Mn5Al (P4/mmm)

Mn5Al was built from Cr5Al (P4/mmm) by replacing Cr by Mn.

How was it computed?
Our DFT code relaxed the cell in r2SCAN, with our DFT code's soft PAW datasets, plane waves to 500 eV, Gaussian smearing of 0.1 eV. A copy was also relaxed with PBEsol (our DFT code) and the machine-learned potential PET-OMat-S.

Computing times, on virtual CPUs of a shared AMD EPYC server
Method | k-points | One run
r2SCAN (our DFT code) | 14×14×5 | 85 s on 1 CPU
PBEsol (our DFT code) | 14×14×5 | 54 s on 1 CPU
r2SCAN+SOC (VASP) | 14×14×5 | not given
LAK (VASP) | 14×14×5 | not given
HSE06 (VASP) | 12×12×4 | not given
PET-OMat-S | n/a | under 1 s on 1 CPU
PBEsol+DMFT (w2dynamics) | 16×16×6 | not given
One run is the wall time to compute the 6-atom cell from scratch, at fixed geometry with those k-points, plus any analysis of its bands, orbitals and charges, which differs between methods. HSE06 (VASP) takes its exact exchange from every second k-point along each axis. DMFT's k-points and times are for primitive cells, which can have fewer atoms, and one run covers its bands and all the iterations of its loop.

r2SCAN tends to overstate a metal's moments. The formation energy's elemental references include antiferromagnetic fcc Mn. Bulk Mn5Al was computed with parallel spins. At its relaxed geometry under PBEsol, the lower of two antiparallel starts ends within 15 meV per magnetic atom, so the true order is left open. That test may not hold for r2SCAN, which finds much larger moments. A review of the runs doubts the spin moment per atom and formation energy from r2SCAN+SOC (VASP) and LAK (VASP), as the run may have ended in a false, metastable or unconverged electronic or spin state.

Where are the atoms?
The crystal is tetragonal (P4/mmm). Its primitive cell in extended XYZ format, in Å:
6
Lattice="-2.9881 0 0 0 -2.9881 0 0 0 8.819" pbc="T T T"
Al -1.494 -1.494 4.41
Mn 0 0 0
Mn 0 0 2.838
Mn 0 0 5.981
Mn -1.494 -1.494 1.438
Mn -1.494 -1.494 7.381

What is known of its stability?
At 0 K, r2SCAN finds it unstable, with imaginary vibration at the zone centre (down to 148i cm⁻¹), though PBEsol finds no imaginary vibration at the zone centre.

What does the calculation predict?
Method | Formation energy (eV/atom) | Spin moment per atom (μB) | Volume per atom (Å³) | Bulk modulus (GPa)
r2SCAN | n/a | n/a | n/a | n/a
PBEsol | −0.087 | 0.43 | 10.95 | 220
PET-OMat-S | −0.099 | n/a | 11.69 | 132

LAK in the program VASP disagrees on the spin moment per atom, giving 2.89 μB. EV93 in the program VASP disagrees on the spin moment per atom, giving 1.32 μB. Local-orbital PBEsol in the program CP2K has no result, as it didn't converge within the allowed steps. All-electron WC in the program FLEUR has no result, as it didn't converge within the allowed steps. Dynamical mean-field theory (PBEsol+DMFT in w2dynamics; U = 6 eV and J = 0.76 eV on Mn d) describes the paramagnet at 600 K. Such results depend on U and J. The paramagnet is a bad metal, in which d electrons of Mn scatter too strongly to form quasiparticles, so it has no mass enhancement. It has unscreened d moments of up to 2.8 μB.